Relaxed structures: SrZnSbH

In SrZnSbH, every Zn atom was replaced by Mg or Cd. Each began in the structure of SrZnSbH, and the atoms and the lattice relaxed within its symmetry.

SrZnSbH (P3m1), relaxed in PBEsol (Quantum ESPRESSO):
{"group": "P3m1", "cell": {"a": 4.401, "c": 4.872}, "sites": [["H", "1b", "1/3", "2/3", 0.0599], ["Sb", "1c", "2/3", "1/3", 0.5477], ["Sr", "1a", 0, 0, 0.0024], ["Zn", "1b", "1/3", "2/3", 0.4084]]}

SrZnSbH (P3m1), relaxed in LDA (GPAW):
{"group": "P3m1", "cell": {"a": 4.348, "c": 4.813}, "sites": [["H", "1b", "1/3", "2/3", 0.06], ["Sb", "1c", "2/3", "1/3", 0.5469], ["Sr", "1a", 0, 0, 0.0027], ["Zn", "1b", "1/3", "2/3", 0.4088]]}

SrZnSbH (P3m1), relaxed in HSE06 (VASP):
{"group": "P3m1", "cell": {"a": 4.456, "c": 5.023}, "sites": [["H", "1b", "1/3", "2/3", 0.0669], ["Sb", "1c", "2/3", "1/3", 0.5442], ["Sr", "1a", 0, 0, 0.9978], ["Zn", "1b", "1/3", "2/3", 0.4095]]}

SrMgSbH (P3m1), relaxed in PBEsol (Quantum ESPRESSO):
{"group": "P3m1", "cell": {"a": 4.66, "c": 4.731}, "sites": [["H", "1b", "1/3", "2/3", 0.0347], ["Mg", "1b", "1/3", "2/3", 0.4486], ["Sb", "1c", "2/3", "1/3", 0.5387], ["Sr", "1a", 0, 0, 0.9963]]}

SrMgSbH (P3m1), relaxed in HSE06 (VASP):
{"group": "P3m1", "cell": {"a": 4.655, "c": 5.009}, "sites": [["H", "1b", "1/3", "2/3", 0.0523], ["Mg", "1b", "1/3", "2/3", 0.4332], ["Sb", "1c", "2/3", "1/3", 0.5449], ["Sr", "1a", 0, 0, 0.9881]]}

SrMgSbH (P3m1), relaxed in LDA (SIESTA):
{"group": "P3m1", "cell": {"a": 4.626, "c": 4.684}, "sites": [["H", "1b", "1/3", "2/3", 0.0305], ["Mg", "1b", "1/3", "2/3", 0.4455], ["Sb", "1c", "2/3", "1/3", 0.5445], ["Sr", "1a", 0, 0, 0.9978]]}

SrCdSbH (P3m1), relaxed in PBEsol (Quantum ESPRESSO):
{"group": "P3m1", "cell": {"a": 4.613, "c": 4.998}, "sites": [["Cd", "1b", "1/3", "2/3", 0.4143], ["H", "1b", "1/3", "2/3", 0.0386], ["Sb", "1c", "2/3", "1/3", 0.5739], ["Sr", "1a", 0, 0, 0.9916]]}

SrCdSbH (P3m1), relaxed in LDA (GPAW):
{"group": "P3m1", "cell": {"a": 4.551, "c": 4.912}, "sites": [["Cd", "1b", "1/3", "2/3", 0.4143], ["H", "1b", "1/3", "2/3", 0.037], ["Sb", "1c", "2/3", "1/3", 0.5729], ["Sr", "1a", 0, 0, 0.9942]]}

SrCdSbH (P3m1), relaxed in HSE06 (VASP):
{"group": "P3m1", "cell": {"a": 4.657, "c": 5.162}, "sites": [["Cd", "1b", "1/3", "2/3", 0.4162], ["H", "1b", "1/3", "2/3", 0.0484], ["Sb", "1c", "2/3", "1/3", 0.5689], ["Sr", "1a", 0, 0, 0.9848]]}

SrCdSbH (P3m1), held on the lattice of SrZnSbH, relaxed in r2SCAN (VASP):
{"group": "P3m1", "cell": {"a": 4.442, "c": 5.021}, "sites": [["Cd", "1b", "1/3", "2/3", 0.4088], ["H", "1b", "1/3", "2/3", 0.0378], ["Sb", "1c", "2/3", "1/3", 0.5777], ["Sr", "1a", 0, 0, 0.994]]}

SrCdSbH (P3m1), held on the lattice of SrZnSbH, relaxed in PBEsol (Quantum ESPRESSO):
{"group": "P3m1", "cell": {"a": 4.401, "c": 4.872}, "sites": [["Cd", "1b", "1/3", "2/3", 0.4082], ["H", "1b", "1/3", "2/3", 0.0277], ["Sb", "1c", "2/3", "1/3", 0.584], ["Sr", "1a", 0, 0, 0.9984]]}

SrCdSbH (P3m1), held on the lattice of SrZnSbH, relaxed in HSE06 (VASP):
{"group": "P3m1", "cell": {"a": 4.456, "c": 5.023}, "sites": [["Cd", "1b", "1/3", "2/3", 0.4108], ["H", "1b", "1/3", "2/3", 0.0379], ["Sb", "1c", "2/3", "1/3", 0.5774], ["Sr", "1a", 0, 0, 0.9922]]}

SrCdSbH (P3m1), held on the lattice of SrZnSbH, relaxed in LDA (SIESTA):
{"group": "P3m1", "cell": {"a": 4.382, "c": 4.777}, "sites": [["Cd", "1b", "1/3", "2/3", 0.4069], ["H", "1b", "1/3", "2/3", 0.0232], ["Sb", "1c", "2/3", "1/3", 0.587], ["Sr", "1a", 0, 0, 0.0013]]}
